Relaxed structures: HfPtSi2

In HfPtSi2, every Pt atom was replaced by Ni or Ir. Each began in the structure of HfPtSi2, and the atoms and the lattice relaxed within its symmetry.

HfPtSi2 (Pmma), unstable to distortion according to a learned potential, relaxed in PBE (GPAW):
{"group": "Pmma", "cell": {"a": 7.405, "b": 3.66, "c": 4.858}, "sites": [["Hf", "2d", 0, 0.5, 0.5], ["Pt", "2a", 0, 0, 0], ["Si", "2e", 0.25, 0, 0.6594], ["Si", "2f", 0.25, 0.5, 0.0697]]}

HfNiSi2 (Pmma), held on the lattice of HfPtSi2, relaxed in PBE (GPAW):
{"group": "Pmma", "cell": {"a": 7.406, "b": 3.66, "c": 4.857}, "sites": [["Hf", "2d", 0, 0.5, 0.5], ["Ni", "2a", 0, 0, 0], ["Si", "2e", 0.25, 0, 0.7013], ["Si", "2f", 0.25, 0.5, 0.0618]]}
